Relaxed structures: FeCoMnNi

In FeCoMnNi, a fraction x of the Fe atoms was replaced by Cu. Every composition used one cell of 16 atoms with 4 of these sites, and the atoms and the lattice relaxed.

FeCoMnNi (P4mm), spin-polarized, relaxed in r2SCAN (our DFT code):
{"group": "P4mm", "cell": {"a": 2.878, "c": 5.759}, "sites": [["Co", "1b", 0.5, 0.5, 0.7631], ["Fe", "1a", 0, 0, 0.9945], ["Mn", "1a", 0, 0, 0.5017], ["Ni", "1b", 0.5, 0.5, 0.2406]]}

FeCuCo2Mn2Ni2 (P4mm), spin-polarized, relaxed in PBE (VASP):
{"group": "P4mm", "cell": {"a": 4.045, "c": 5.717}, "sites": [["Co", "2c", 0, 0.5, 0.2487], ["Cu", "1a", 0, 0, 0.9988], ["Fe", "1b", 0.5, 0.5, 0.0122], ["Mn", "1a", 0, 0, 0.4954], ["Mn", "1b", 0.5, 0.5, 0.4991], ["Ni", "2c", 0, 0.5, 0.7486]]}

FeCuCo2Mn2Ni2 (P4mm), spin-polarized, relaxed in r2SCAN (our DFT code):
{"group": "P4mm", "cell": {"a": 4.022, "c": 5.753}, "sites": [["Co", "2c", 0, 0.5, 0.243], ["Cu", "1a", 0, 0, 0.0006], ["Fe", "1b", 0.5, 0.5, 0.0107], ["Mn", "1a", 0, 0, 0.4986], ["Mn", "1b", 0.5, 0.5, 0.4982], ["Ni", "2c", 0, 0.5, 0.7529]]}

CuCoMnNi (P4mm), spin-polarized, relaxed in PBE (VASP):
{"group": "P4mm", "cell": {"a": 2.894, "c": 5.46}, "sites": [["Co", "1b", 0.5, 0.5, 0.7399], ["Cu", "1a", 0, 0, 0.0004], ["Mn", "1a", 0, 0, 0.5053], ["Ni", "1b", 0.5, 0.5, 0.2543]]}
